Relaxed structures: Ge2Si3C3Sn2

In Ge2Si3C3Sn2, every Ge atom was replaced by Ti, Pt or Pb. Each began in the structure of Ge2Si3C3Sn2, and the atoms and the lattice relaxed within its symmetry.

Ge2Si3C3Sn2 (R3m), unstable to distortion according to a learned potential, relaxed in rev-vdW-DF2 (VASP):
{"group": "R3m", "cell": {"a": 3.32, "c": 53.163}, "sites": [["C", "3a", 0, 0, 0.1503], ["C", "3a", 0, 0, 0.8637], ["C", "3a", 0, 0, 0.9901], ["Ge", "3a", 0, 0, 0.4249], ["Ge", "3a", 0, 0, 0.5902], ["Si", "3a", 0, 0, 0.1855], ["Si", "3a", 0, 0, 0.4718], ["Si", "3a", 0, 0, 0.8991], ["Sn", "3a", 0, 0, 0.033], ["Sn", "3a", 0, 0, 0.6416]]}

Ti2Si3C3Sn2 (R3m), spin-polarized, unstable to distortion according to a learned potential, relaxed in rev-vdW-DF2 (VASP):
{"group": "R3m", "cell": {"a": 3.151, "c": 53.925}, "sites": [["C", "3a", 0, 0, 0.0026], ["C", "3a", 0, 0, 0.1456], ["C", "3a", 0, 0, 0.8588], ["Si", "3a", 0, 0, 0.1804], ["Si", "3a", 0, 0, 0.4666], ["Si", "3a", 0, 0, 0.8936], ["Sn", "3a", 0, 0, 0.0418], ["Sn", "3a", 0, 0, 0.6482], ["Ti", "3a", 0, 0, 0.4169], ["Ti", "3a", 0, 0, 0.5956]]}

Pb2Si3C3Sn2 (R3m), unstable to distortion according to a learned potential, relaxed in rev-vdW-DF2 (VASP):
{"group": "R3m", "cell": {"a": 3.243, "c": 61.876}, "sites": [["C", "3a", 0, 0, 0.1479], ["C", "3a", 0, 0, 0.855], ["C", "3a", 0, 0, 0.9999], ["Pb", "3a", 0, 0, 0.4261], ["Pb", "3a", 0, 0, 0.6004], ["Si", "3a", 0, 0, 0.1786], ["Si", "3a", 0, 0, 0.4714], ["Si", "3a", 0, 0, 0.8857], ["Sn", "3a", 0, 0, 0.0348], ["Sn", "3a", 0, 0, 0.6503]]}

Pb2Si3C3Sn2 (R3m), held on the lattice of Ge2Si3C3Sn2, relaxed in rev-vdW-DF2 (VASP):
{"group": "R3m", "cell": {"a": 3.32, "c": 53.152}, "sites": [["C", "3a", 0, 0, 0.1458], ["C", "3a", 0, 0, 0.8566], ["C", "3a", 0, 0, 0.9985], ["Pb", "3a", 0, 0, 0.4207], ["Pb", "3a", 0, 0, 0.5971], ["Si", "3a", 0, 0, 0.1806], ["Si", "3a", 0, 0, 0.4697], ["Si", "3a", 0, 0, 0.8914], ["Sn", "3a", 0, 0, 0.0389], ["Sn", "3a", 0, 0, 0.6508]]}
